Relaxed structures: La2CuO4

Shear strain was applied to La2CuO4 between [001] and [110]. The strain is the decrease of the right angle between them, in hundredths of a radian. Only the atoms relaxed in the strained cells.

La2CuO4 (I4/mmm), relaxed in r2SCAN (VASP):
{"group": "I4/mmm", "cell": {"a": 3.992, "c": 12.595}, "sites": [["Cu", "2a", 0, 0, 0], ["La", "4e", 0, 0, 0.3515], ["O", "4c", 0, 0.5, 0], ["O", "4d", 0, 0.5, 0.25]]}

La2CuO4 (I4/mmm), relaxed in WC (Quantum ESPRESSO):
{"group": "I4/mmm", "cell": {"a": 3.969, "c": 12.517}, "sites": [["Cu", "2a", 0, 0, 0], ["La", "4e", 0, 0, 0.3519], ["O", "4c", 0, 0.5, 0], ["O", "4d", 0, 0.5, 0.25]]}

La2CuO4 (I4/mmm), relaxed in mBEEF (VASP):
{"group": "I4/mmm", "cell": {"a": 3.996, "c": 12.608}, "sites": [["Cu", "2a", 0, 0, 0], ["La", "4e", 0, 0, 0.3503], ["O", "4c", 0, 0.5, 0], ["O", "4d", 0, 0.5, 0.25]]}

La2CuO4 (I4/mmm), +1.8% shear strain between [001] and [110], relaxed in r2SCAN (VASP):
{"group": "C2/m", "cell": {"a": 5.646, "b": 5.646, "c": 6.855, "beta": 113.28}, "sites": [["Cu", "2a", 0, 0, 0], ["La", "4i", 0.1505, 0.5, 0.2969], ["O", "4e", 0.25, 0.25, 0], ["O", "4h", 0, 0.2492, 0.5]]}

La2CuO4 (I4/mmm), +1.8% shear strain between [001] and [110], relaxed in PBEsol (VASP):
{"group": "C2/m", "cell": {"a": 5.603, "b": 5.602, "c": 6.799, "beta": 113.3}, "sites": [["Cu", "2a", 0, 0, 0], ["La", "4i", 0.1503, 0.5, 0.2965], ["O", "4e", 0.25, 0.25, 0], ["O", "4h", 0, 0.2491, 0.5]]}

La2CuO4 (I4/mmm), +1.8% shear strain between [001] and [110], relaxed in mBEEF (VASP):
{"group": "C2/m", "cell": {"a": 5.651, "b": 5.651, "c": 6.862, "beta": 113.28}, "sites": [["Cu", "2a", 0, 0, 0], ["La", "4i", 0.1518, 0.5, 0.2993], ["O", "4e", 0.25, 0.25, 0], ["O", "4h", 0, 0.2493, 0.5]]}

La2CuO4 (I4/mmm), +3.6% shear strain between [001] and [110], relaxed in r2SCAN (VASP):
{"group": "C2/m", "cell": {"a": 5.647, "b": 5.646, "c": 6.809, "beta": 112.42}, "sites": [["Cu", "2a", 0, 0, 0], ["La", "4i", 0.1525, 0.5, 0.297], ["O", "4e", 0.25, 0.25, 0], ["O", "4h", 0, 0.2483, 0.5]]}

La2CuO4 (I4/mmm), +3.6% shear strain between [001] and [110], relaxed in PBEsol (VASP):
{"group": "C2/m", "cell": {"a": 5.603, "b": 5.602, "c": 6.753, "beta": 112.43}, "sites": [["Cu", "2a", 0, 0, 0], ["La", "4i", 0.1524, 0.5, 0.2966], ["O", "4e", 0.25, 0.25, 0], ["O", "4h", 0, 0.2483, 0.5]]}

La2CuO4 (I4/mmm), +3.6% shear strain between [001] and [110], relaxed in mBEEF (VASP):
{"group": "C2/m", "cell": {"a": 5.652, "b": 5.651, "c": 6.816, "beta": 112.41}, "sites": [["Cu", "2a", 0, 0, 0], ["La", "4i", 0.1541, 0.5, 0.2994], ["O", "4e", 0.25, 0.25, 0], ["O", "4h", 0, 0.2487, 0.5]]}

La2CuO4 (I4/mmm), +5.4% shear strain between [001] and [110], relaxed in r2SCAN (VASP):
{"group": "C2/m", "cell": {"a": 5.648, "b": 5.646, "c": 6.763, "beta": 111.55}, "sites": [["Cu", "2a", 0, 0, 0], ["La", "4i", 0.1546, 0.5, 0.2971], ["O", "4e", 0.25, 0.25, 0], ["O", "4h", 0, 0.2475, 0.5]]}

La2CuO4 (I4/mmm), +5.4% shear strain between [001] and [110], relaxed in PBEsol (VASP):
{"group": "C2/m", "cell": {"a": 5.605, "b": 5.602, "c": 6.708, "beta": 111.56}, "sites": [["Cu", "2a", 0, 0, 0], ["La", "4i", 0.1545, 0.5, 0.2967], ["O", "4e", 0.25, 0.25, 0], ["O", "4h", 0, 0.2474, 0.5]]}

La2CuO4 (I4/mmm), +5.4% shear strain between [001] and [110], relaxed in WC (Quantum ESPRESSO):
{"group": "C2/m", "cell": {"a": 5.615, "b": 5.613, "c": 6.722, "beta": 111.56}, "sites": [["Cu", "2a", 0, 0, 0], ["La", "4i", 0.1543, 0.5, 0.2965], ["O", "4e", 0.25, 0.25, 0], ["O", "4h", 0, 0.2473, 0.5]]}

La2CuO4 (I4/mmm), +5.4% shear strain between [001] and [110], relaxed in mBEEF (VASP):
{"group": "C2/m", "cell": {"a": 5.653, "b": 5.651, "c": 6.771, "beta": 111.54}, "sites": [["Cu", "2a", 0, 0, 0], ["La", "4i", 0.1564, 0.5, 0.2995], ["O", "4e", 0.25, 0.25, 0], ["O", "4h", 0, 0.248, 0.5]]}
